Relaxed structures: RbBiSTe

In RbBiSTe, every S atom was replaced by O or Se. Each began in the structure of RbBiSTe, and the atoms and the lattice relaxed within its symmetry.

RbBiSTe (R3m), relaxed in r2SCAN+rVV10:
{"group": "R3m", "cell": {"a": 4.34, "c": 24.278}, "sites": [["Bi", "3a", 0, 0, 0.5196], ["Rb", "3a", 0, 0, 0.001], ["S", "3a", 0, 0, 0.2469], ["Te", "3a", 0, 0, 0.7773]]}

RbBiOTe (R3m), unstable to distortion according to a learned potential, relaxed in PBEsol:
{"group": "R3m", "cell": {"a": 3.99, "c": 22.973}, "sites": [["Bi", "3a", 0, 0, 0.531], ["O", "3a", 0, 0, 0.2452], ["Rb", "3a", 0, 0, 0.9895], ["Te", "3a", 0, 0, 0.779]]}

RbBiOTe (R3m), unstable to distortion according to a learned potential, relaxed in r2SCAN+rVV10:
{"group": "R3m", "cell": {"a": 4.014, "c": 22.909}, "sites": [["Bi", "3a", 0, 0, 0.4688], ["O", "3a", 0, 0, 0.755], ["Rb", "3a", 0, 0, 0.0106], ["Te", "3a", 0, 0, 0.2208]]}

RbBiSeTe (R3m), relaxed in r2SCAN+rVV10:
{"group": "R3m", "cell": {"a": 4.419, "c": 24.705}, "sites": [["Bi", "3a", 0, 0, 0.4835], ["Rb", "3a", 0, 0, 0.9955], ["Se", "3a", 0, 0, 0.7529], ["Te", "3a", 0, 0, 0.2233]]}

RbBiSeTe (R3m), held on the lattice of RbBiSTe, relaxed in r2SCAN:
{"group": "R3m", "cell": {"a": 4.371, "c": 24.458}, "sites": [["Bi", "3a", 0, 0, 0.4835], ["Rb", "3a", 0, 0, 0.9953], ["Se", "3a", 0, 0, 0.7522], ["Te", "3a", 0, 0, 0.2242]]}

RbBiSeTe (R3m), held on the lattice of RbBiSTe, relaxed in PBEsol:
{"group": "R3m", "cell": {"a": 4.318, "c": 24.204}, "sites": [["Bi", "3a", 0, 0, 0.5166], ["Rb", "3a", 0, 0, 0.0048], ["Se", "3a", 0, 0, 0.2483], ["Te", "3a", 0, 0, 0.7751]]}

RbBiSeTe (R3m), held on the lattice of RbBiSTe, relaxed in r2SCAN+rVV10:
{"group": "R3m", "cell": {"a": 4.34, "c": 24.278}, "sites": [["Bi", "3a", 0, 0, 0.4835], ["Rb", "3a", 0, 0, 0.9952], ["Se", "3a", 0, 0, 0.7516], ["Te", "3a", 0, 0, 0.2249]]}
